Relaxed structures from a DFT study of Sn on Ga's site in GaSb (F-43m)

They can include metastable forms, forms that only their symmetry keeps from distorting, and reference structures, such as a clean host or a free molecule. Many lattices were held, and may come from another functional.

A supercell with the defect (31 Ga, 32 Sb and 1 Sn atoms, charge +1), relaxed in r2SCAN:
64
Lattice="0 12.2716 0 -12.2716 0 0 0 0 12.2716" pbc="T T T"
Ga -6.135 0 0.001
Ga -3.101 3.1 0.025
Ga -6.137 6.136 0.002
Ga -0.001 6.134 0.002
Ga -9.17 9.169 0.025
Sb -4.611 1.537 1.536
Sb -7.661 4.612 1.54
Sb -1.534 4.611 1.535
Sb -10.735 7.659 1.534
Sb -4.61 7.66 1.539
Sb -7.657 10.734 1.533
Sb -10.648 1.619 1.621
Sb -1.622 10.65 1.62
Ga -3.101 0.026 3.102
Ga -6.136 3.073 3.073
Ga -0.024 3.1 3.101
Ga -9.2 6.136 3.073
Ga -3.073 6.134 3.073
Ga -12.246 9.17 3.1
Ga -6.135 9.198 3.073
Ga -9.169 12.242 3.101
Sb -7.661 1.541 4.609
Sb -1.535 1.537 4.612
Sb -10.732 4.613 4.611
Sb -4.603 4.604 4.604
Sb -7.668 7.669 4.603
Sb -1.54 7.661 4.609
Sb -10.737 10.737 4.612
Sb -4.611 10.734 4.612
Ga -6.137 0.002 6.136
Ga -0.001 0.001 6.136
Ga -9.2 3.072 6.136
Ga -3.073 3.073 6.136
Ga -6.137 6.136 6.137
Ga -0.002 6.137 6.136
Ga -9.2 9.199 6.135
Ga -3.073 9.198 6.135
Sb -10.735 1.535 7.659
Sb -4.61 1.54 7.66
Sb -7.667 4.602 7.668
Sb -1.539 4.612 7.661
Sb -10.729 7.659 7.66
Sb -4.602 7.668 7.668
Sb -7.659 10.731 7.659
Sb -1.532 10.733 7.658
Ga -9.169 0.025 9.17
Ga -12.246 3.1 9.17
Ga -6.135 3.072 9.2
Ga -9.199 6.132 9.199
Ga -3.073 6.136 9.2
Ga -6.136 9.198 9.199
Ga -0.024 9.168 9.171
Ga -3.102 12.241 9.167
Sb -1.624 1.62 10.645
Sb -10.648 10.651 10.649
Sb -7.658 1.535 10.736
Sb -10.737 4.612 10.737
Sb -4.611 4.613 10.733
Sb -7.66 7.659 10.73
Sb -1.534 7.658 10.736
Sb -4.612 10.736 10.736
Ga -9.171 3.099 12.246
Ga -3.101 9.168 12.245
Sn -0.002 0 12.27

A supercell with the defect (107 Ga, 108 Sb and 1 Sn atoms, charge +1), relaxed in r2SCAN:
216
Lattice="0 18.4074 0 -18.4074 0 0 0 0 18.4074" pbc="T T T"
Ga -12.259 0 0
Ga -6.148 0 0
Sn 0 0 0
Ga -9.203 3.071 0
Ga -3.106 3.106 0.027
Ga -6.145 6.146 0.004
Ga 0 6.149 0
Ga -15.336 9.204 0
Ga -9.203 9.204 0
Ga -3.07 9.204 0
Ga -12.261 12.262 0.004
Ga 0 12.259 0
Ga -15.301 15.302 0.027
Ga -9.203 15.337 0
Sb -10.735 1.535 1.535
Sb -4.617 1.535 1.536
Sb -13.79 4.617 1.54
Sb -7.673 4.604 1.535
Sb -1.536 4.617 1.536
Sb -16.873 7.673 1.535
Sb -10.735 7.672 1.536
Sb -4.604 7.672 1.535
Sb -13.804 10.735 1.535
Sb -7.673 10.734 1.536
Sb -1.535 10.734 1.535
Sb -16.872 13.79 1.536
Sb -10.735 13.803 1.535
Sb -4.618 13.79 1.54
Sb -13.791 16.871 1.536
Sb -7.673 16.872 1.535
Sb -16.784 1.624 1.625
Sb -1.625 16.783 1.625
Ga -9.203 0 3.07
Ga -3.106 0.028 3.106
Ga -12.264 3.069 3.069
Ga -6.144 3.076 3.075
Ga -0.027 3.106 3.106
Ga -15.338 6.144 3.069
Ga -9.204 6.138 3.07
Ga -3.075 6.144 3.075
Ga -12.269 9.204 3.07
Ga -6.138 9.205 3.07
Ga 0 9.204 3.07
Ga -15.332 12.264 3.075
Ga -9.203 12.27 3.07
Ga -3.069 12.265 3.069
Ga -18.38 15.302 3.106
Ga -12.263 15.332 3.075
Ga -6.143 15.339 3.069
Ga -15.301 18.381 3.106
Sb -13.79 1.54 4.618
Sb -7.673 1.534 4.604
Sb -1.536 1.535 4.618
Sb -16.868 4.617 4.618
Sb -10.737 4.603 4.604
Sb -4.604 4.604 4.605
Sb -13.804 7.671 4.604
Sb -7.671 7.67 4.603
Sb -1.535 7.672 4.604
Sb -16.873 10.735 4.604
Sb -10.737 10.737 4.603
Sb -4.604 10.736 4.604
Sb -13.804 13.803 4.605
Sb -7.671 13.803 4.604
Sb -1.54 13.79 4.618
Sb -16.872 16.871 4.618
Sb -10.735 16.872 4.604
Sb -4.618 16.867 4.618
Ga -6.145 0.005 6.145
Ga 0 0 6.148
Ga -15.338 3.069 6.143
Ga -9.204 3.07 6.138
Ga -3.075 3.076 6.144
Ga -12.27 6.137 6.136
Ga -6.138 6.139 6.138
Ga -0.004 6.146 6.145
Ga -15.337 9.204 6.138
Ga -9.203 9.204 6.137
Ga -3.07 9.205 6.138
Ga -18.403 12.262 6.145
Ga -12.268 12.269 6.138
Ga -6.136 12.271 6.136
Ga -15.332 15.332 6.144
Ga -9.203 15.338 6.138
Ga -3.069 15.339 6.143
Ga -12.261 18.403 6.145
Sb -16.873 1.535 7.673
Sb -10.735 1.535 7.673
Sb -4.604 1.534 7.673
Sb -13.804 4.603 7.671
Sb -7.671 4.603 7.671
Sb -1.535 4.604 7.673
Sb -16.872 7.672 7.673
Sb -10.738 7.67 7.67
Sb -4.603 7.67 7.671
Sb -13.805 10.737 7.671
Sb -7.67 10.737 7.67
Sb -1.536 10.734 7.673
Sb -16.873 13.803 7.673
Sb -10.737 13.804 7.671
Sb -4.604 13.803 7.671
Sb -13.804 16.872 7.673
Sb -7.673 16.872 7.673
Sb -1.535 16.872 7.673
Ga -15.336 0 9.203
Ga -9.203 0 9.203
Ga -3.07 0 9.203
Ga -12.269 3.07 9.203
Ga -6.138 3.07 9.204
Ga 0 3.071 9.203
Ga -15.337 6.138 9.203
Ga -9.203 6.138 9.203
Ga -3.07 6.138 9.204
Ga -12.27 9.204 9.203
Ga -6.137 9.204 9.203
Ga 0 9.204 9.203
Ga -15.337 12.27 9.204
Ga -9.203 12.27 9.203
Ga -3.07 12.27 9.203
Ga -12.269 15.338 9.204
Ga -6.138 15.338 9.203
Ga 0 15.337 9.203
Sb -13.804 1.534 10.736
Sb -7.673 1.535 10.735
Sb -1.535 1.535 10.735
Sb -16.873 4.604 10.736
Sb -10.737 4.603 10.737
Sb -4.604 4.603 10.737
Sb -13.805 7.67 10.737
Sb -7.67 7.67 10.738
Sb -1.536 7.672 10.735
Sb -16.872 10.734 10.735
Sb -10.738 10.737 10.738
Sb -4.603 10.737 10.737
Sb -13.804 13.803 10.737
Sb -7.671 13.804 10.737
Sb -1.535 13.803 10.736
Sb -16.873 16.872 10.735
Sb -10.735 16.872 10.735
Sb -4.604 16.872 10.736
Ga -12.261 0.005 12.261
Ga 0 0 12.259
Ga -15.332 3.076 12.263
Ga -9.203 3.07 12.269
Ga -3.069 3.069 12.264
Ga -18.403 6.146 12.261
Ga -12.268 6.139 12.268
Ga -6.136 6.137 12.27
Ga -15.337 9.205 12.269
Ga -9.203 9.204 12.27
Ga -3.07 9.204 12.269
Ga -12.27 12.271 12.27
Ga -6.138 12.269 12.268
Ga -0.004 12.262 12.261
Ga -15.338 15.339 12.264
Ga -9.204 15.338 12.269
Ga -3.075 15.332 12.263
Ga -6.145 18.403 12.261
Sb -16.872 1.535 13.791
Sb -10.735 1.534 13.804
Sb -4.618 1.54 13.79
Sb -13.804 4.604 13.804
Sb -7.671 4.603 13.804
Sb -1.54 4.617 13.79
Sb -16.873 7.672 13.804
Sb -10.737 7.67 13.805
Sb -4.604 7.671 13.804
Sb -13.804 10.736 13.804
Sb -7.671 10.737 13.805
Sb -1.535 10.735 13.804
Sb -16.868 13.79 13.79
Sb -10.737 13.803 13.804
Sb -4.604 13.803 13.804
Sb -13.79 16.867 13.79
Sb -7.673 16.872 13.804
Sb -1.536 16.871 13.791
Ga -15.301 0.028 15.301
Ga -9.203 0 15.336
Ga -18.38 3.106 15.301
Ga -12.263 3.076 15.332
Ga -6.143 3.069 15.338
Ga -15.332 6.144 15.332
Ga -9.203 6.138 15.337
Ga -3.069 6.144 15.338
Ga -12.269 9.205 15.337
Ga -6.138 9.204 15.337
Ga 0 9.204 15.336
Ga -15.338 12.265 15.338
Ga -9.204 12.27 15.337
Ga -3.075 12.264 15.332
Ga -12.264 15.339 15.338
Ga -6.144 15.332 15.332
Ga -0.027 15.302 15.301
Ga -3.106 18.381 15.301
Sb -1.625 1.624 16.784
Sb -16.784 16.783 16.784
Sb -13.791 1.535 16.872
Sb -7.673 1.535 16.873
Sb -16.872 4.617 16.872
Sb -10.735 4.604 16.873
Sb -4.618 4.617 16.868
Sb -13.804 7.672 16.873
Sb -7.673 7.672 16.872
Sb -1.535 7.673 16.873
Sb -16.873 10.734 16.873
Sb -10.735 10.734 16.872
Sb -4.604 10.735 16.873
Sb -13.79 13.79 16.868
Sb -7.673 13.803 16.873
Sb -1.536 13.79 16.872
Sb -10.735 16.872 16.873
Sb -4.617 16.871 16.872
Ga -15.301 3.106 18.38
Ga -12.261 6.146 18.403
Ga -6.145 12.262 18.403
Ga -3.106 15.302 18.38

A supercell with the defect (31 Ga, 32 Sb and 1 Sn atoms, charge +1), relaxed in HSE06 with r2SCAN's correction to the forces for the k-mesh:
64
Lattice="0 12.2056 0 -12.2056 0 0 0 0 12.2056" pbc="T T T"
Ga -6.103 0 0
Sn 0.001 0 0
Ga -3.083 3.082 0.026
Ga -6.103 6.102 0
Ga 0 6.102 0
Ga -9.122 9.121 0.026
Sb -4.586 1.527 1.526
Sb -7.62 4.585 1.53
Sb -1.526 4.586 1.526
Sb -10.678 7.619 1.526
Sb -4.584 7.621 1.53
Sb -7.619 10.679 1.526
Sb -10.594 1.611 1.611
Sb -1.61 10.595 1.61
Ga -3.083 0.025 3.083
Ga -6.103 3.055 3.056
Ga -0.026 3.083 3.084
Ga -9.15 6.102 3.056
Ga -3.056 6.102 3.055
Ga -12.179 9.122 3.083
Ga -6.103 9.149 3.056
Ga -9.122 12.179 3.084
Sb -7.62 1.53 4.585
Sb -1.527 1.527 4.586
Sb -10.675 4.585 4.585
Sb -4.578 4.578 4.578
Sb -7.627 7.627 4.578
Sb -1.529 7.621 4.584
Sb -10.678 10.679 4.586
Sb -4.584 10.675 4.584
Ga -6.102 -0.001 6.103
Ga 0 -0.001 6.102
Ga -9.15 3.055 6.103
Ga -3.056 3.055 6.103
Ga -6.103 6.102 6.103
Ga 0 6.102 6.103
Ga -9.15 9.149 6.103
Ga -3.055 9.149 6.102
Sb -10.679 1.526 7.619
Sb -4.584 1.53 7.621
Sb -7.627 4.578 7.627
Sb -1.53 4.585 7.62
Sb -10.675 7.62 7.62
Sb -4.578 7.627 7.627
Sb -7.62 10.675 7.62
Sb -1.526 10.678 7.619
Ga -9.122 0.025 9.122
Ga -12.18 3.083 9.122
Ga -9.15 6.102 9.15
Ga -6.103 9.149 9.15
Ga -0.026 9.121 9.122
Ga -3.084 12.178 9.122
Ga -6.103 3.055 9.15
Ga -3.056 6.102 9.15
Sb -1.611 1.61 10.594
Sb -10.594 10.594 10.595
Sb -7.62 1.526 10.679
Sb -10.679 4.586 10.679
Sb -4.584 4.585 10.675
Sb -7.62 7.62 10.674
Sb -1.526 7.619 10.678
Sb -4.586 10.679 10.678
Ga -9.122 3.083 12.18
Ga -3.083 9.122 12.179

A supercell with the defect (31 Ga, 32 Sb and 1 Sn atoms, charge +1), relaxed in PBEsol with r2SCAN's correction to the forces for the k-mesh:
64
Lattice="0 12.2541 0 -12.2541 0 0 0 0 12.2541" pbc="T T T"
Ga -6.127 0.001 0
Ga -3.094 3.093 0.025
Ga -6.127 6.127 0.001
Ga 0.001 6.126 0.001
Ga -9.157 9.157 0.027
Sn -0.003 12.253 0
Sb -4.604 1.533 1.533
Sb -7.65 4.603 1.537
Sb -1.532 4.604 1.532
Sb -10.72 7.648 1.533
Sb -4.603 7.65 1.538
Sb -7.647 10.721 1.532
Sb -10.634 1.618 1.618
Sb -1.621 10.633 1.619
Ga -3.096 0.026 3.096
Ga -6.127 3.068 3.067
Ga -0.027 3.094 3.095
Ga -9.186 6.126 3.069
Ga -3.068 6.125 3.067
Ga -12.227 9.157 3.095
Ga -6.127 9.186 3.069
Ga -9.158 12.225 3.095
Sb -7.651 1.538 4.602
Sb -1.533 1.533 4.605
Sb -10.717 4.603 4.603
Sb -4.596 4.597 4.596
Sb -7.657 7.658 4.597
Sb -1.537 7.65 4.602
Sb -10.721 10.721 4.605
Sb -4.604 10.717 4.605
Ga -6.128 0 6.127
Ga 0 0.001 6.127
Ga -9.186 3.068 6.126
Ga -3.068 3.068 6.127
Ga -6.126 6.128 6.127
Ga 0 6.127 6.127
Ga -9.187 9.186 6.127
Ga -3.067 9.185 6.127
Sb -10.72 1.533 7.648
Sb -4.604 1.538 7.65
Sb -1.531 10.721 7.647
Sb -7.656 4.597 7.656
Sb -1.537 4.604 7.65
Sb -10.716 7.65 7.651
Sb -4.595 7.658 7.658
Sb -7.65 10.717 7.651
Ga -9.16 0.026 9.16
Ga -12.228 3.094 9.158
Ga -6.127 3.069 9.186
Ga -9.186 6.126 9.186
Ga -3.068 6.127 9.187
Ga -6.127 9.186 9.187
Ga -0.026 9.157 9.159
Ga -3.098 12.224 9.155
Sb -1.62 1.616 10.63
Sb -10.635 10.634 10.636
Sb -7.648 1.534 10.72
Sb -10.721 4.606 10.72
Sb -4.603 4.604 10.717
Sb -7.649 7.65 10.716
Sb -1.532 7.648 10.721
Sb -4.606 10.722 10.722
Ga -9.159 3.095 12.227
Ga -3.096 9.157 12.226
